Tetragonal RhGa2 from first principles

RhGa2 was built from CoSn2 (I4/mcm) by replacing Sn by Ga, then replacing Co by Rh.

How was it computed?
VASP relaxed the cell in r2SCAN, with PBE PAW potentials (Ga_d, Rh_pv), a 500 eV cutoff, Gaussian smearing of 0.1 eV. That geometry also served for the hybrid HSE06 (VASP). A copy was also relaxed with PBEsol (GPAW) and the machine-learned potential MACE-MPA-0.

Computing times, on virtual CPUs of a shared AMD EPYC server
Method | k-points | One run
r2SCAN (VASP) | 10×10×15 | not given
r2SCAN (GPAW) | 10×10×15 | 94 s on 4 CPUs
PBEsol (GPAW) | 10×10×15 | 73 s on 2 CPUs
SCAN (VASP) | 10×10×15 | not given
HSEsol (VASP) | 8×8×12 | not given
HSE06 (VASP) | 8×8×12 | not given
RPA@PBEsol (VASP) | n/a | not given
MACE-MPA-0 | n/a | under 1 s on 1 CPU
PBEsol+DMFT (w2dynamics) | 22×14×14 | not given
One run is the wall time to compute the 3-atom cell from scratch, at fixed geometry with those k-points, plus any analysis of its bands, orbitals and charges, which differs between methods. HSEsol (VASP) takes its exact exchange from every second k-point along each axis. HSE06 (VASP) takes its exact exchange from every second k-point along each axis. The RPA's time for a cell covers about twenty starts of its program, on the primitive cell and several k-meshes, which count as one run. DMFT's k-points and times are for primitive cells, which can have fewer atoms, and one run covers its bands and all the iterations of its loop.

A machine-learned potential finds that this structure, once disturbed, distorts and gains at least 10 meV per atom. The Fermi velocity is from interpolated bands, which at times puts it 10 to 20% too low. HSE06 tends to make a metal's bands too wide and its moments too large, so a GGA is often nearer to measurement. The density of states is a broadened average over interpolated bands, and can be 20% or more from the value at the Fermi level itself.

Where are the atoms?
The crystal is tetragonal (P4/mmm). Its primitive cell in fractional coordinates:
a, b, c = 4.249, 4.249, 2.803 Å; α, β, γ = 90°, 90°, 90°
Rh 0 0 0.5
Ga 0.5 0 0
Ga 0 0.5 0

What does the calculation predict?
Property | r2SCAN | HSE06 | PBEsol | MACE-MPA-0
Formation energy (eV/atom) | −0.494 | n/a | −0.486 | −0.507
Volume per atom (Å³) | 16.87 | n/a | 16.76 | 17.20
Bulk modulus (GPa) | n/a | n/a | n/a | 121
Density of states at E_F (states/eV per atom) | 0.43 | 0.33 | 0.46 | n/a
Highest phonon at Γ (cm⁻¹) | n/a | n/a | 261 | 233
Mean Fermi velocity (10⁵ m/s) | 7.2 | 9.5 | 6.8 | n/a

It has no band gap in r2SCAN, and the states at the Fermi level are mainly Rh d and Ga p. It has none in HSEsol or HSE06 either. Dynamical mean-field theory (PBEsol+DMFT in w2dynamics; U = 4.5 eV and J = 0.67 eV on Rh d) describes the paramagnet at 600 K. Such results depend on U and J. The paramagnet is a Fermi liquid. It has a mass enhancement of 1.0 and no large unscreened d moment.

What is known of its stability?
At 0 K, PBEsol finds no imaginary vibration at the zone centre, though MACE-MPA-0 finds it unstable, with imaginary vibration in a supercell of 48 atoms (down to 36i cm⁻¹). The RPA's numerical error is about 5 meV per atom in a crystal with a clear gap and 15 in one without (40 in a magnetic metal), or at times three times that, so it doesn't resolve smaller differences. In RPA@PBEsol (VASP), at the r2SCAN geometry and so with some strain energy, this crystal's formation energy from the elements is −0.459 eV/atom.